Relaxed structures: NpH3

In NpH3, one Np atom in 12 was replaced by Sr, Y or La. All runs used one cell of 48 atoms, in which the atoms and the lattice relaxed.

Sr substituting for Np in NpH3 (P-3m1), 1 in 12, spin-polarized, relaxed in PBEsol:
{"group": "P31m", "cell": {"a": 6.3, "c": 13.015}, "sites": [["H", "1a", 0, 0, 0.0462], ["H", "1a", 0, 0, 0.1901], ["H", "1a", 0, 0, 0.5583], ["H", "1a", 0, 0, 0.7062], ["H", "2b", "1/3", "2/3", 0.0467], ["H", "2b", "1/3", "2/3", 0.1985], ["H", "2b", "1/3", "2/3", 0.5486], ["H", "2b", "1/3", "2/3", 0.7052], ["H", "3c", 0, 0.3312, 0.6005], ["H", "3c", 0, 0.3315, 0.1656], ["H", "3c", 0, 0.3333, 0.8367], ["H", "3c", 0, 0.3479, 0.3967], ["H", "3c", 0, 0.6411, 0.2927], ["H", "3c", 0, 0.6414, 0.4555], ["H", "3c", 0, 0.666, 0.9521], ["H", "3c", 0, 0.6662, 0.8007], ["Np", "1a", 0, 0, 0.8772], ["Np", "2b", "1/3", "2/3", 0.3732], ["Np", "2b", "1/3", "2/3", 0.877], ["Np", "3c", 0, 0.6651, 0.1223], ["Np", "3c", 0, 0.6652, 0.6273], ["Sr", "1a", 0, 0, 0.3732]]}

Y substituting for Np in NpH3 (P-3m1), 1 in 12, spin-polarized, relaxed in PBEsol:
{"group": "P31m", "cell": {"a": 6.275, "c": 12.964}, "sites": [["H", "1a", 0, 0, 0.0471], ["H", "1a", 0, 0, 0.1998], ["H", "1a", 0, 0, 0.5465], ["H", "1a", 0, 0, 0.7018], ["H", "2b", "1/3", "2/3", 0.0467], ["H", "2b", "1/3", "2/3", 0.2003], ["H", "2b", "1/3", "2/3", 0.5458], ["H", "2b", "1/3", "2/3", 0.7015], ["H", "3c", 0, 0.3313, 0.3685], ["H", "3c", 0, 0.3328, 0.1559], ["H", "3c", 0, 0.3333, 0.8462], ["H", "3c", 0, 0.3334, 0.6438], ["H", "3c", 0, 0.6583, 0.4511], ["H", "3c", 0, 0.6588, 0.2957], ["H", "3c", 0, 0.6663, 0.9516], ["H", "3c", 0, 0.6664, 0.797], ["Np", "1a", 0, 0, 0.8766], ["Np", "2b", "1/3", "2/3", 0.3751], ["Np", "2b", "1/3", "2/3", 0.8764], ["Np", "3c", 0, 0.6663, 0.1224], ["Np", "3c", 0, 0.6668, 0.6221], ["Y", "1a", 0, 0, 0.3744]]}

La substituting for Np in NpH3 (P-3m1), 1 in 12, spin-polarized, relaxed in PBEsol:
{"group": "P31m", "cell": {"a": 6.322, "c": 13.041}, "sites": [["H", "1a", 0, 0, 0.0471], ["H", "1a", 0, 0, 0.1944], ["H", "1a", 0, 0, 0.5571], ["H", "1a", 0, 0, 0.7049], ["H", "2b", "1/3", "2/3", 0.0473], ["H", "2b", "1/3", "2/3", 0.2015], ["H", "2b", "1/3", "2/3", 0.5491], ["H", "2b", "1/3", "2/3", 0.7041], ["H", "3c", 0, 0.3309, 0.1479], ["H", "3c", 0, 0.3315, 0.6403], ["H", "3c", 0, 0.3333, 0.8515], ["H", "3c", 0, 0.3456, 0.3523], ["H", "3c", 0, 0.6461, 0.4562], ["H", "3c", 0, 0.6501, 0.2958], ["H", "3c", 0, 0.6662, 0.7995], ["H", "3c", 0, 0.6662, 0.9519], ["La", "1a", 0, 0, 0.3772], ["Np", "1a", 0, 0, 0.8774], ["Np", "2b", "1/3", "2/3", 0.377], ["Np", "2b", "1/3", "2/3", 0.8774], ["Np", "3c", 0, 0.6648, 0.1219], ["Np", "3c", 0, 0.6649, 0.6258]]}
